TiHf2TaSe8 (C2/m)

The starting structure is that of HfSe2 (P-3m1), with 1/4 of the Hf replaced by Ta and 1/4 of the Hf replaced by Ti in one ordered arrangement.

How was it computed?
The geometry is from r2SCAN+D3(BJ) (VASP, 450 eV cutoff) under symmetry constraints. Values from rev-vdW-DF2 (VASP) follow a separate relaxation.

Computing times, on virtual CPUs of a shared Intel Xeon server
Method | k-points | One run
r2SCAN+D3(BJ) (VASP) | 8×8×8 | not given
r2SCAN+D3(BJ) (GPAW) | 8×8×8 | 68 min on 8 CPUs
rev-vdW-DF2 (VASP) | 8×8×8 | not given
MS-B86bl (VASP) | 8×8×8 | not given
One run is the wall time to compute the 12-atom cell from scratch, at fixed geometry with those k-points, plus any analysis of its bands, orbitals and charges, which differs between methods.

The density of states is a broadened average over interpolated bands, and can be 20% or more from the value at the Fermi level itself. The k-mesh alone can make changes of about 3% in the density of states, so its trend here is hardly resolved.

What does the calculation predict?
Formation energy (eV/atom): r2SCAN+D3(BJ) gives −1.314, rev-vdW-DF2 gives −1.141
Volume per atom (Å³): r2SCAN+D3(BJ) gives 23.47, rev-vdW-DF2 gives 23.20
Density of states within 0.4 eV of E_F (states/eV per atom): r2SCAN+D3(BJ) gives 0.33, rev-vdW-DF2 gives 0.36

It has no band gap in r2SCAN+D3(BJ), and the states at the Fermi level are mainly Ti d and Ta d.

Where are the atoms?
The crystal is monoclinic, C2/m (No. 12), with a = 13.871 Å, b = 3.625 Å, c = 12.592 Å, β = 117.2°. Its sites are Ti 2d (0, 1/2, 1/2); Se 4i (0.6282, 0, 0.2273), 4i (0.3724, 0, 0.2731), 4i (0.1251, 0, 0.4838), 4i (0.8727, 0, 0.0166); Hf 4i (0.0005, 0, 0.2539); Ta 2b (0, 1/2, 0).